Relaxed structures: Sr6CN2S

In Sr6CN2S, every C atom was replaced by Si or Ge. Each began in the structure of Sr6CN2S, and the atoms and the lattice relaxed within its symmetry.

Sr6CN2S (P4/mmm), unstable to distortion according to a learned potential, relaxed in PBEsol:
{"group": "P4/mmm", "cell": {"a": 4.937, "c": 9.993}, "sites": [["C", "1a", 0, 0, 0], ["N", "2h", 0.5, 0.5, 0.2536], ["S", "1b", 0, 0, 0.5], ["Sr", "1c", 0.5, 0.5, 0], ["Sr", "1d", 0.5, 0.5, 0.5], ["Sr", "4i", 0, 0.5, 0.2232]]}
